Computed properties of Sc2TiNbGe2 (P-4m2)

The starting structure is a calculated one from the Open Quantum Materials Database.

Method
Structure relaxed by r2SCAN in our DFT code. Relaxed separately: PBEsol (our DFT code).

Computing times, on virtual CPUs of a shared Intel Xeon server
Method | k-points | One run
r2SCAN (our DFT code) | 9×9×5 | 76 s on 1 CPU
PBEsol (our DFT code) | 9×9×5 | 47 s on 1 CPU
LAK (VASP) | 9×9×5 | not given
HSE06 (our DFT code) | 7×7×4 | 3.1 min on 2 CPUs
One run is the wall time to compute the 6-atom cell from scratch, at fixed geometry with those k-points, plus any analysis of its bands, orbitals and charges, which differs between methods.

The plasma energy is the unscreened one, from the bands' slopes on the Fermi surface, which was sampled on a fine grid of its own, and not on the k-mesh. It is not the plasmon's energy, which is shifted by transitions between bands. Among metals that have been measured, Drude fits to optical data mostly come within 10% of such values for simple and noble metals. They are up to about 40% lower for transition metals and their compounds, and lower still for strongly correlated ones. The mean over directions is a root mean square. The resistivity is only the part that phonons cause in a perfect, ordered crystal, by the Boltzmann equation with harmonic phonons and no thermal expansion. In tests, half of 74 compounds measured 1.1 to 2 times r2SCAN's value, or 1.2 to 2.1 times PBEsol's, in part from their defects. A quarter measured more, carbides often several times as much, and a few about a third less than was computed. The mean over directions is the inverse of the mean conductivity, and is near a polycrystal's value.

Properties
Property | r2SCAN | PBEsol
Formation energy (eV/atom) | −0.781 | −0.746
Volume per atom (Å³) | 18.73 | 18.19
Resistivity from phonons at 300 K (mean over directions), in μΩ cm | 62.5 | 53.1
Drude plasma energy (mean over directions), in eV | 2.51 | 2.86

It has no band gap in r2SCAN. It has none in HSE06 either.

Stability
At 0 K, r2SCAN finds no imaginary vibration in a supercell of 108 atoms.

Structure
Tetragonal, P-4m2 (No. 115), with a = 3.910 Å, c = 7.349 Å
Sc 2g (0, 1/2, 0.346)
Ti 1a (0, 0, 0)
Ge 2g (1/2, 0, 0.265)
Nb 1b (1/2, 1/2, 0)